Relaxed structures: MgPd2Ag

In MgPd2Ag, one Pd atom in 16 was replaced by Li or Au. All runs used one cell of 32 atoms, in which the atoms and the lattice relaxed.

MgPd2Ag (P4/mmm), relaxed in BEEF-vdW (VASP):
{"group": "P4/mmm", "cell": {"a": 4.245, "c": 3.72}, "sites": [["Ag", "1c", 0.5, 0.5, 0], ["Mg", "1a", 0, 0, 0], ["Pd", "2e", 0, 0.5, 0.5]]}

MgPd2Ag (P4/mmm), relaxed in HSEsol (our DFT code):
{"group": "P4/mmm", "cell": {"a": 4.146, "c": 3.595}, "sites": [["Ag", "1c", 0.5, 0.5, 0], ["Mg", "1a", 0, 0, 0], ["Pd", "2e", 0, 0.5, 0.5]]}

MgPd2Ag (P4/mmm), relaxed in HSE06 (our DFT code):
{"group": "P4/mmm", "cell": {"a": 4.201, "c": 3.626}, "sites": [["Ag", "1c", 0.5, 0.5, 0], ["Mg", "1a", 0, 0, 0], ["Pd", "2e", 0, 0.5, 0.5]]}

Li substituting for Pd in MgPd2Ag (P4/mmm), 1 in 16, relaxed in r2SCAN (our DFT code):
{"group": "Immm", "cell": {"a": 8.225, "b": 8.329, "c": 14.752}, "sites": [["Ag", "8m", 0.2444, 0.5, 0.1229], ["Ag", "8m", 0.2495, 0.5, 0.3745], ["Li", "2d", 0, 0.5, 0], ["Mg", "8l", 0, 0.2411, 0.1295], ["Mg", "8l", 0, 0.25, 0.3762], ["Pd", "2a", 0, 0, 0], ["Pd", "2b", 0, 0.5, 0.5], ["Pd", "2c", 0, 0, 0.5], ["Pd", "4i", 0, 0, 0.2536], ["Pd", "4j", 0, 0.5, 0.2491], ["Pd", "8k", 0.25, 0.25, 0.25], ["Pd", "8n", 0.244, 0.2502, 0]]}

Li substituting for Pd in MgPd2Ag (P4/mmm), 1 in 16, relaxed in PBEsol (our DFT code):
{"group": "Immm", "cell": {"a": 8.108, "b": 8.201, "c": 14.887}, "sites": [["Ag", "8m", 0.2449, 0.5, 0.1232], ["Ag", "8m", 0.2494, 0.5, 0.3746], ["Li", "2d", 0, 0.5, 0], ["Mg", "8l", 0, 0.2421, 0.1288], ["Mg", "8l", 0, 0.2499, 0.376], ["Pd", "2a", 0, 0, 0], ["Pd", "2b", 0, 0.5, 0.5], ["Pd", "2c", 0, 0, 0.5], ["Pd", "4i", 0, 0, 0.2529], ["Pd", "4j", 0, 0.5, 0.2492], ["Pd", "8k", 0.25, 0.25, 0.25], ["Pd", "8n", 0.245, 0.2502, 0]]}

Li substituting for Pd in MgPd2Ag (P4/mmm), 1 in 16, relaxed in BEEF-vdW (VASP):
{"group": "Immm", "cell": {"a": 8.383, "b": 8.518, "c": 15.001}, "sites": [["Ag", "8m", 0.2424, 0.5, 0.1225], ["Ag", "8m", 0.2499, 0.5, 0.3745], ["Li", "2d", 0, 0.5, 0], ["Mg", "8l", 0, 0.2403, 0.1301], ["Mg", "8l", 0, 0.2499, 0.3767], ["Pd", "2a", 0, 0, 0], ["Pd", "2b", 0, 0.5, 0.5], ["Pd", "2c", 0, 0, 0.5], ["Pd", "4i", 0, 0, 0.2547], ["Pd", "4j", 0, 0.5, 0.2499], ["Pd", "8k", 0.25, 0.25, 0.25], ["Pd", "8n", 0.2424, 0.2502, 0]]}

Li substituting for Pd in MgPd2Ag (P4/mmm), 1 in 16, relaxed in HSEsol (our DFT code):
{"group": "Immm", "cell": {"a": 8.178, "b": 8.287, "c": 14.584}, "sites": [["Ag", "8m", 0.2441, 0.5, 0.1229], ["Ag", "8m", 0.2498, 0.5, 0.3745], ["Li", "2d", 0, 0.5, 0], ["Mg", "8l", 0, 0.2403, 0.1299], ["Mg", "8l", 0, 0.25, 0.3763], ["Pd", "2a", 0, 0, 0], ["Pd", "2b", 0, 0.5, 0.5], ["Pd", "2c", 0, 0, 0.5], ["Pd", "4i", 0, 0, 0.2541], ["Pd", "4j", 0, 0.5, 0.2495], ["Pd", "8k", 0.25, 0.25, 0.25], ["Pd", "8n", 0.2438, 0.2499, 0]]}

Li substituting for Pd in MgPd2Ag (P4/mmm), 1 in 16, relaxed in HSE06 (our DFT code):
{"group": "Immm", "cell": {"a": 8.287, "b": 8.409, "c": 14.685}, "sites": [["Ag", "8m", 0.2436, 0.5, 0.1228], ["Ag", "8m", 0.2498, 0.5, 0.3744], ["Li", "2d", 0, 0.5, 0], ["Mg", "8l", 0, 0.2395, 0.1304], ["Mg", "8l", 0, 0.25, 0.3765], ["Pd", "2a", 0, 0, 0], ["Pd", "2b", 0, 0.5, 0.5], ["Pd", "2c", 0, 0, 0.5], ["Pd", "4i", 0, 0, 0.2545], ["Pd", "4j", 0, 0.5, 0.2495], ["Pd", "8k", 0.25, 0.25, 0.25], ["Pd", "8n", 0.243, 0.2499, 0]]}

Au substituting for Pd in MgPd2Ag (P4/mmm), 1 in 16, relaxed in r2SCAN (our DFT code):
{"group": "Immm", "cell": {"a": 8.263, "b": 8.287, "c": 14.836}, "sites": [["Ag", "8m", 0.2487, 0, 0.3739], ["Ag", "8m", 0.2498, 0.5, 0.375], ["Au", "2d", 0, 0.5, 0], ["Mg", "8l", 0, 0.246, 0.1274], ["Mg", "8l", 0, 0.2504, 0.3754], ["Pd", "2a", 0, 0, 0], ["Pd", "2b", 0, 0.5, 0.5], ["Pd", "2c", 0, 0, 0.5], ["Pd", "4i", 0, 0, 0.2505], ["Pd", "4j", 0, 0.5, 0.2504], ["Pd", "8k", 0.25, 0.25, 0.25], ["Pd", "8n", 0.2485, 0.2501, 0]]}

Au substituting for Pd in MgPd2Ag (P4/mmm), 1 in 16, relaxed in PBEsol (our DFT code):
{"group": "Immm", "cell": {"a": 8.129, "b": 8.156, "c": 14.995}, "sites": [["Ag", "8m", 0.249, 0, 0.3741], ["Ag", "8m", 0.2497, 0.5, 0.3749], ["Au", "2d", 0, 0.5, 0], ["Mg", "8l", 0, 0.2462, 0.1271], ["Mg", "8l", 0, 0.2504, 0.3754], ["Pd", "2a", 0, 0, 0], ["Pd", "2b", 0, 0.5, 0.5], ["Pd", "2c", 0, 0, 0.5], ["Pd", "4i", 0, 0, 0.2505], ["Pd", "4j", 0, 0.5, 0.2502], ["Pd", "8k", 0.25, 0.25, 0.25], ["Pd", "8n", 0.2488, 0.2499, 0]]}

Au substituting for Pd in MgPd2Ag (P4/mmm), 1 in 16, relaxed in BEEF-vdW (VASP):
{"group": "Immm", "cell": {"a": 8.445, "b": 8.469, "c": 15.064}, "sites": [["Ag", "8m", 0.2486, 0, 0.3739], ["Ag", "8m", 0.2497, 0.5, 0.375], ["Au", "2d", 0, 0.5, 0], ["Mg", "8l", 0, 0.2457, 0.1275], ["Mg", "8l", 0, 0.2504, 0.3753], ["Pd", "2a", 0, 0, 0], ["Pd", "2b", 0, 0.5, 0.5], ["Pd", "2c", 0, 0, 0.5], ["Pd", "4i", 0, 0, 0.2505], ["Pd", "4j", 0, 0.5, 0.2503], ["Pd", "8k", 0.25, 0.25, 0.25], ["Pd", "8n", 0.2484, 0.2502, 0]]}

Au substituting for Pd in MgPd2Ag (P4/mmm), 1 in 16, relaxed in HSEsol (our DFT code):
{"group": "Immm", "cell": {"a": 8.213, "b": 8.242, "c": 14.663}, "sites": [["Ag", "8m", 0.2491, 0.5, 0.374], ["Ag", "8m", 0.2497, 0, 0.375], ["Au", "2a", 0, 0, 0], ["Mg", "8l", 0, 0.2496, 0.3756], ["Mg", "8l", 0, 0.2547, 0.1278], ["Pd", "2b", 0, 0.5, 0.5], ["Pd", "2c", 0, 0, 0.5], ["Pd", "2d", 0, 0.5, 0], ["Pd", "4i", 0, 0, 0.2504], ["Pd", "4j", 0, 0.5, 0.2507], ["Pd", "8k", 0.25, 0.25, 0.25], ["Pd", "8n", 0.2476, 0.2496, 0]]}

Au substituting for Pd in MgPd2Ag (P4/mmm), 1 in 16, relaxed in HSE06 (our DFT code):
{"group": "Immm", "cell": {"a": 8.327, "b": 8.357, "c": 14.771}, "sites": [["Ag", "8m", 0.2491, 0, 0.374], ["Ag", "8m", 0.2497, 0.5, 0.375], ["Au", "2d", 0, 0.5, 0], ["Mg", "8l", 0, 0.2452, 0.1279], ["Mg", "8l", 0, 0.2504, 0.3756], ["Pd", "2a", 0, 0, 0], ["Pd", "2b", 0, 0.5, 0.5], ["Pd", "2c", 0, 0, 0.5], ["Pd", "4i", 0, 0, 0.2508], ["Pd", "4j", 0, 0.5, 0.2504], ["Pd", "8k", 0.25, 0.25, 0.25], ["Pd", "8n", 0.2473, 0.2505, 0]]}
